Computed properties of AgAlSiTe4 (I-4)

The starting structure is a calculated one, made by putting other elements into a structure from the Materials Project or the Crystallography Open Database and relaxing it with the learned potential PET-OMat.

Our DFT code relaxed the cell in r2SCAN, with our DFT code's soft PAW datasets, plane waves to 500 eV, Gaussian smearing of 0.02 eV. That geometry also served for the hybrid HSE06 (VASP). A copy was also relaxed with PBEsol (our DFT code) and the machine-learned potential PET-OMAD-S.

Computing times, on virtual CPUs of a shared AMD EPYC server
Method | k-points | One run
r2SCAN (our DFT code) | 5×5×5 | 55 s on 1 CPU
PBEsol (our DFT code) | 5×5×5 | 37 s on 1 CPU
r2SCAN+D4 (our DFT code) | 5×5×5 | 31 s on 1 CPU
TASK (GPAW) | 5×5×5 | not given
DD-r2SCANH (VASP) | 3×3×3 | not given
HSE06 (VASP) | 3×3×3 | not given
PET-OMAD-S | n/a | under 1 s on 1 CPU
One run is the wall time to compute the 7-atom cell from scratch, at fixed geometry with those k-points, plus any analysis of its bands, orbitals and charges, which differs between methods. One run of DD-r2SCANH (VASP) leaves out the run for its permittivity.

Spin-orbit coupling is left out of the properties listed below, though the crystal holds Te.

The crystal is tetragonal, I-4 (No. 82), with a = 6.165 Å, c = 11.471 Å. Its sites are Al 2d (1/2, 0, 1/4); Si 2b (0, 0, 1/2); Ag 2a (0, 0, 0); Te 8g (0.220, 0.243, 0.3660). Al has 4 Te at 2.65 Å; Si has 4 Te at 2.54 Å; Ag has 4 Te at 2.80 Å.

Property | r2SCAN | HSE06 | PBEsol | PET-OMAD-S
Band gap (eV) | 1.51 | 1.93 | 0.92 | n/a
Formation energy (eV/atom) | −0.296 | n/a | −0.189 | −0.180
Volume per atom (Å³) | 31.14 | n/a | 29.54 | 29.57
Mean static permittivity | 10.2 | n/a | 12.6 | n/a
Bulk modulus (GPa) | n/a | n/a | 34 | 33
Harmonic-mean electron mass (m_e) | 0.491 | n/a | 0.409 | n/a

In r2SCAN the gap is indirect; the valence edge is mainly Te p; the conduction edge is mainly Te p and Si s.

At 0 K, r2SCAN finds no imaginary vibration at the zone centre.